Relaxed structures: TiMoSe2Te2

Biaxial strain was applied to TiMoSe2Te2 in the (0001) plane. Positive strain is tensile. The atoms and the rest of the lattice relaxed, so that the only stress is the imposed one.

TiMoSe2Te2 (P3m1), relaxed in r2SCAN+rVV10 (VASP):
{"group": "P3m1", "cell": {"a": 3.518, "c": 13.474}, "sites": [["Mo", "1c", "2/3", "1/3", 0.2555], ["Se", "1a", 0, 0, 0.372], ["Se", "1c", "2/3", "1/3", 0.8726], ["Te", "1a", 0, 0, 0.1202], ["Te", "1c", "2/3", "1/3", 0.6194], ["Ti", "1a", 0, 0, 0.7604]]}

TiMoSe2Te2 (P3m1), +0.8% biaxial strain in the (0001) plane, relaxed in r2SCAN+rVV10 (VASP):
{"group": "P3m1", "cell": {"a": 3.546, "c": 13.418}, "sites": [["Mo", "1c", "2/3", "1/3", 0.2557], ["Se", "1a", 0, 0, 0.3719], ["Se", "1c", "2/3", "1/3", 0.8723], ["Te", "1a", 0, 0, 0.1205], ["Te", "1c", "2/3", "1/3", 0.6193], ["Ti", "1a", 0, 0, 0.7603]]}

TiMoSe2Te2 (P3m1), +0.8% biaxial strain in the (0001) plane, relaxed in rev-vdW-DF2 (VASP):
{"group": "P3m1", "cell": {"a": 3.523, "c": 13.291}, "sites": [["Mo", "1c", "2/3", "1/3", 0.256], ["Se", "1a", 0, 0, 0.3747], ["Se", "1c", "2/3", "1/3", 0.8748], ["Te", "1a", 0, 0, 0.1176], ["Te", "1c", "2/3", "1/3", 0.6164], ["Ti", "1a", 0, 0, 0.7605]]}

TiMoSe2Te2 (P3m1), +1.6% biaxial strain in the (0001) plane, relaxed in r2SCAN+rVV10 (VASP):
{"group": "P3m1", "cell": {"a": 3.574, "c": 13.36}, "sites": [["Mo", "1c", "2/3", "1/3", 0.2558], ["Se", "1a", 0, 0, 0.3719], ["Se", "1c", "2/3", "1/3", 0.8721], ["Te", "1a", 0, 0, 0.1207], ["Te", "1c", "2/3", "1/3", 0.6193], ["Ti", "1a", 0, 0, 0.7603]]}

TiMoSe2Te2 (P3m1), +1.6% biaxial strain in the (0001) plane, relaxed in rev-vdW-DF2 (VASP):
{"group": "P3m1", "cell": {"a": 3.551, "c": 13.223}, "sites": [["Mo", "1c", "2/3", "1/3", 0.2562], ["Se", "1a", 0, 0, 0.3747], ["Se", "1c", "2/3", "1/3", 0.8745], ["Te", "1a", 0, 0, 0.1178], ["Te", "1c", "2/3", "1/3", 0.6164], ["Ti", "1a", 0, 0, 0.7604]]}

TiMoSe2Te2 (P3m1), +2.4% biaxial strain in the (0001) plane, relaxed in r2SCAN+rVV10 (VASP):
{"group": "P3m1", "cell": {"a": 3.602, "c": 13.302}, "sites": [["Mo", "1c", "2/3", "1/3", 0.2559], ["Se", "1a", 0, 0, 0.3719], ["Se", "1c", "2/3", "1/3", 0.8718], ["Te", "1a", 0, 0, 0.1209], ["Te", "1c", "2/3", "1/3", 0.6192], ["Ti", "1a", 0, 0, 0.7602]]}

TiMoSe2Te2 (P3m1), +2.4% biaxial strain in the (0001) plane, relaxed in rev-vdW-DF2 (VASP):
{"group": "P3m1", "cell": {"a": 3.579, "c": 13.166}, "sites": [["Mo", "1c", "2/3", "1/3", 0.2563], ["Se", "1a", 0, 0, 0.3746], ["Se", "1c", "2/3", "1/3", 0.8742], ["Te", "1a", 0, 0, 0.118], ["Te", "1c", "2/3", "1/3", 0.6165], ["Ti", "1a", 0, 0, 0.7604]]}

TiMoSe2Te2 (P3m1), +2.4% biaxial strain in the (0001) plane, other dimensions held, relaxed in r2SCAN+rVV10 (VASP):
{"group": "P3m1", "cell": {"a": 3.602, "c": 13.472}, "sites": [["Mo", "1c", "2/3", "1/3", 0.2556], ["Se", "1a", 0, 0, 0.3703], ["Se", "1c", "2/3", "1/3", 0.8706], ["Te", "1a", 0, 0, 0.1222], ["Te", "1c", "2/3", "1/3", 0.6207], ["Ti", "1a", 0, 0, 0.7604]]}

TiMoSe2Te2 (P3m1), +2.4% biaxial strain in the (0001) plane, other dimensions held, relaxed in rev-vdW-DF2 (VASP):
{"group": "P3m1", "cell": {"a": 3.579, "c": 13.369}, "sites": [["Mo", "1c", "2/3", "1/3", 0.2561], ["Se", "1a", 0, 0, 0.3729], ["Se", "1c", "2/3", "1/3", 0.8726], ["Te", "1a", 0, 0, 0.1198], ["Te", "1c", "2/3", "1/3", 0.6182], ["Ti", "1a", 0, 0, 0.7604]]}
